Relaxed structures: ZrCoPt2

The outermost plane of Co on both faces of a (100) film of ZrCoPt2 was replaced by Fe, Ni or Ir. The film has 16 atoms in its cell. They relaxed, at the in-plane lattice that an earlier step gave it.

A (100) film of ZrCoPt2, about 8 Å thick ({110} on the underlying tetragonal axes), spin-polarized, relaxed in PBEsol:
16
Lattice="7.981 0 0 0 3.8874 0 0 0 18.8311" pbc="T T F"
Co 0 1.944 6.509
Zr 3.99 1.944 6.509
Pt 1.888 0 6.568
Pt 6.093 0 6.568
Co 3.99 0 8.192
Pt 2.034 1.944 8.439
Pt 5.947 1.944 8.439
Zr 0 0 8.502
Zr 3.99 1.944 10.329
Pt 1.956 0 10.392
Pt 6.025 0 10.392
Co 0 1.944 10.639
Zr 0 0 12.322
Co 3.99 0 12.322
Pt 2.102 1.944 12.263
Pt 5.879 1.944 12.263

A (100) film of ZrCoPt2, about 8 Å thick ({110} on the underlying tetragonal axes), spin-polarized, relaxed in r2SCAN:
16
Lattice="7.981 0 0 0 3.8874 0 0 0 18.8311" pbc="T T F"
Co 0 1.944 6.234
Zr 3.99 1.944 6.416
Pt 1.935 0 6.494
Pt 6.046 0 6.494
Co 3.99 0 8.295
Zr 0 0 8.393
Pt 2.065 1.944 8.442
Pt 5.916 1.944 8.442
Pt 1.926 0 10.389
Pt 6.055 0 10.389
Zr 3.99 1.944 10.438
Co 0 1.944 10.536
Pt 2.055 1.944 12.337
Pt 5.926 1.944 12.337
Zr 0 0 12.415
Co 3.99 0 12.597

A (100) film of ZrCoPt2, about 8 Å thick ({110} on the underlying tetragonal axes), with Fe for the outermost Co, spin-polarized, relaxed in PBEsol:
16
Lattice="7.981 0 0 0 3.8874 0 0 0 18.8122" pbc="T T F"
Fe 0 1.944 6.36
Pt 1.856 0 6.545
Pt 6.125 0 6.545
Zr 3.99 1.944 6.505
Co 3.99 0 8.18
Pt 1.992 1.944 8.418
Pt 5.989 1.944 8.418
Zr 0 0 8.562
Zr 3.99 1.944 10.25
Pt 1.999 0 10.394
Pt 5.982 0 10.394
Co 0 1.944 10.632
Zr 0 0 12.307
Pt 2.135 1.944 12.267
Pt 5.846 1.944 12.267
Fe 3.99 0 12.452

A (100) film of ZrCoPt2, about 8 Å thick ({110} on the underlying tetragonal axes), with Fe for the outermost Co, spin-polarized, relaxed in r2SCAN:
16
Lattice="7.981 0 0 0 3.8874 0 0 0 18.8122" pbc="T T F"
Fe 0 1.944 6.025
Zr 3.99 1.944 6.385
Pt 1.865 0 6.468
Pt 6.116 0 6.468
Co 3.99 0 8.218
Zr 0 0 8.44
Pt 2.058 1.944 8.421
Pt 5.923 1.944 8.421
Pt 1.932 0 10.391
Pt 6.049 0 10.391
Zr 3.99 1.944 10.372
Co 0 1.944 10.594
Pt 2.126 1.944 12.345
Pt 5.855 1.944 12.345
Zr 0 0 12.428
Fe 3.99 0 12.787

A (100) film of ZrCoPt2, about 8 Å thick ({110} on the underlying tetragonal axes), with Ni for the outermost Co, spin-polarized, relaxed in PBEsol:
16
Lattice="7.981 0 0 0 3.8874 0 0 0 18.8122" pbc="T T F"
Zr 3.99 1.944 6.513
Pt 1.929 0 6.56
Pt 6.052 0 6.56
Ni 0 1.944 6.566
Co 3.99 0 8.223
Zr 0 0 8.449
Pt 2.052 1.944 8.445
Pt 5.929 1.944 8.445
Pt 1.938 0 10.367
Pt 6.043 0 10.367
Zr 3.99 1.944 10.364
Co 0 1.944 10.589
Ni 3.99 0 12.246
Zr 0 0 12.299
Pt 2.062 1.944 12.252
Pt 5.919 1.944 12.252

A (100) film of ZrCoPt2, about 8 Å thick ({110} on the underlying tetragonal axes), with Ni for the outermost Co, spin-polarized, relaxed in r2SCAN (doubtful):
16
Lattice="7.981 0 0 0 3.8874 0 0 0 18.8122" pbc="T T F"
Zr 3.99 1.944 6.378
Pt 1.995 0 6.49
Pt 5.986 0 6.49
Ni 0 1.944 6.488
Co 3.99 0 8.304
Zr 0 0 8.374
Pt 2.056 1.944 8.424
Pt 5.925 1.944 8.424
Pt 1.934 0 10.388
Pt 6.047 0 10.388
Zr 3.99 1.944 10.439
Co 0 1.944 10.508
Ni 3.99 0 12.324
Pt 1.995 1.944 12.323
Pt 5.986 1.944 12.323
Zr 0 0 12.434

A (100) film of ZrCoPt2, about 8 Å thick ({110} on the underlying tetragonal axes), with Ir for the outermost Co, spin-polarized, relaxed in PBEsol:
16
Lattice="7.981 0 0 0 3.8874 0 0 0 18.8122" pbc="T T F"
Zr 3.99 1.944 6.438
Pt 1.962 0 6.547
Pt 6.019 0 6.547
Ir 0 1.944 6.492
Co 3.99 0 8.184
Zr 0 0 8.401
Pt 2.117 1.944 8.442
Pt 5.864 1.944 8.442
Pt 1.874 0 10.37
Pt 6.107 0 10.37
Zr 3.99 1.944 10.411
Co 0 1.944 10.628
Ir 3.99 0 12.32
Pt 2.029 1.944 12.265
Pt 5.952 1.944 12.265
Zr 0 0 12.375

A (100) film of ZrCoPt2, about 8 Å thick ({110} on the underlying tetragonal axes), with Ir for the outermost Co, spin-polarized, relaxed in r2SCAN (doubtful):
16
Lattice="7.981 0 0 0 3.8874 0 0 0 18.8122" pbc="T T F"
Zr 3.99 1.944 6.274
Ir 0 1.944 6.447
Pt 2.047 0 6.462
Pt 5.934 0 6.462
Zr 0 0 8.282
Co 3.99 0 8.3
Pt 2.165 1.944 8.427
Pt 5.816 1.944 8.427
Pt 1.826 0 10.386
Pt 6.155 0 10.386
Co 0 1.944 10.513
Zr 3.99 1.944 10.53
Pt 1.943 1.944 12.35
Pt 6.038 1.944 12.35
Ir 3.99 0 12.366
Zr 0 0 12.538
